Computed properties of Ge2CdZnO4 (Pm)

Ge2CdZnO4 was modelled from Mg2CdZnO4 (Pm; itself made from ZnO by substitution) by replacing Mg by Ge.

How was it computed?
The geometry is from PBE (VASP, 520 eV cutoff) under symmetry constraints. Single-point runs followed with the hybrid HSE06@PBE (GPAW). Values from the machine-learned potential MACE-MPA-0 follow a separate relaxation.

Computing times, on virtual CPUs of a shared server
Method | k-points | One run
PBE (VASP) | 5×8×5 | not given
HSE06@PBE (GPAW) | 3×5×3 | 7.4 min on 2 CPUs
MACE-MPA-0 | n/a | under 1 s on 1 CPU
One run is the wall time to compute the 8-atom cell from scratch, at fixed geometry with those k-points, plus any analysis of its bands, orbitals and charges, which differs between methods.

An atom moved by 1.1 Å as the cell relaxed, so its bonds may not be those that it was built with. A machine-learned potential finds that this structure, once disturbed, distorts and gains at least 10 meV per atom. The HSE06@PBE k-mesh misses a band edge, which was reached by a step of 0.19 eV along the PBE bands.

What does the calculation predict?
Property | PBE | HSE06@PBE | MACE-MPA-0
Band gap (eV) | 0.87 | 1.60 | n/a
Formation energy (eV/atom) | −1.077 | n/a | −1.212
Volume per atom (Å³) | 15.53 | n/a | 15.00

In PBE the gap is nearly direct; the valence edge is mainly O p and Ge s.

What is known of its stability?
At 0 K, MACE-MPA-0 finds it unstable, with imaginary vibration at the zone centre (down to 71i cm⁻¹).

Where are the atoms?
The crystal is monoclinic (Pm). Its primitive cell in POSCAR format:
Ge2CdZnO4
1.0
5.7194 0 0.1821
0 3.5091 0
0.1568 0 6.197
O Ge Zn Cd
4 2 1 1
Direct
0.2092 0.5 0.8633
0.4454 0 0.6368
0.1252 0 0.3468
0.5948 0.5 0.1887
0.5454 0.5 0.8064
0.0968 0 0.6792
0.4792 0 0.3046
0.9828 0.5 0.1741

Zn has 4 O at 1.99 to 2.06 Å; Cd has 4 O at 2.22 to 2.26 Å; Ge has 4 O at 1.94 to 2.40 Å.